Relaxed structures: La2YScO6

Films of La2YScO6 with (010) faces were cut to different thicknesses. Each has the bulk's composition, and bare surfaces. Indices refer to the conventional cell of the ordered crystal (Cm). The in-plane lattice was held at the bulk's, and all atoms relaxed.

The (010) surface of La2YScO6 (Cm), 3.7 Å film, relaxed in LDA:
20
Lattice="11.4875 0.0017 0 -0.1026 6.3324 0 0 0 14.8724" pbc="T T F"
O 5.261 1.215 5.764
La 4.384 5.399 5.888
O 6.577 5.255 6.222
O 2.471 2.812 6.482
La 7.572 1.061 6.739
Y 1.119 1.075 6.838
O 0.418 5.268 6.767
O 10.306 0.943 7.156
Sc 4.3 2.046 7.208
O 3.131 0.261 7.31
O 8.824 3.428 7.563
O 4.511 4.108 7.716
Sc 9.992 5.213 7.664
Y 6.811 4.243 8.035
O 6.213 2.103 8.105
La 1.777 4.227 8.134
O 8.164 5.979 8.391
O 0.885 2.088 8.651
La 10.179 2.233 8.984
O 10.954 4.382 9.108

The (010) surface of La2YScO6 (Cm), 5.6 Å film, relaxed in LDA:
30
Lattice="11.4875 0.0017 0 -0.1026 6.3324 0 0 0 16.7448" pbc="T T F"
O 0.984 5.292 6.227
La 4.196 4.974 6.374
O 6.382 5.161 6.367
O 10.565 0.796 6.506
La 6.954 1.023 6.547
Sc 10.456 5.193 6.571
O 4.745 0.844 6.675
Y 1.375 1.101 6.704
O 2.846 2.806 6.851
O 8.927 3.791 6.877
O 8.05 0.218 8.372
O 2.561 0.274 8.372
Sc 4.146 1.991 8.372
O 0.592 2.159 8.372
La 9.837 2.183 8.372
O 6.376 2.298 8.372
O 4.581 4.209 8.372
La 1.657 4.262 8.372
Y 7.302 4.394 8.372
O 10.918 4.728 8.372
O 2.846 2.806 9.894
O 8.927 3.791 9.867
Y 1.375 1.101 10.041
O 4.745 0.844 10.07
O 10.565 0.796 10.239
La 6.954 1.023 10.198
Sc 10.456 5.193 10.174
La 4.196 4.974 10.371
O 6.382 5.161 10.378
O 0.984 5.292 10.518

The (010) surface of La2YScO6 (Cm), 7.5 Å film, relaxed in LDA:
40
Lattice="11.4875 0.0017 0 -0.1026 6.3324 0 0 0 18.6172" pbc="T T F"
La 4.273 5.335 6.202
O 6.475 5.296 6.161
O 5.201 1.197 6.314
La 7.538 1.048 6.41
O 10.292 0.979 6.689
O 0.475 5.255 6.707
Y 1.084 1.016 6.801
O 2.546 2.683 6.757
O 8.955 3.728 6.957
Sc 10.02 5.318 7.321
O 3.03 0.082 7.758
Sc 4.162 1.977 7.753
O 4.696 4.022 7.957
Y 7.024 4.322 8.01
O 7.23 2.2 8.26
O 8.318 6.152 8.254
La 1.468 4.114 8.38
O 0.625 1.914 8.635
La 9.816 2.257 8.624
O 10.621 4.446 9.032
O 4.929 1.279 9.585
O 6.318 5.081 9.982
La 4.021 5.422 9.993
La 7.263 0.948 10.237
O 2.626 2.985 10.363
O 1.435 5.366 10.357
Y 1.331 1.155 10.607
O 10.491 0.857 10.66
O 8.723 3.249 10.86
Sc 9.855 5.144 10.864
Sc 4.327 2.151 11.296
O 3.262 0.561 11.66
Y 6.777 4.183 11.817
O 6.27 2.09 11.91
O 4.497 4.144 11.929
O 8.238 5.85 11.86
La 1.743 4.214 12.208
O 10.893 4.364 12.303
La 10.068 2.17 12.415
O 0.782 2.129 12.457
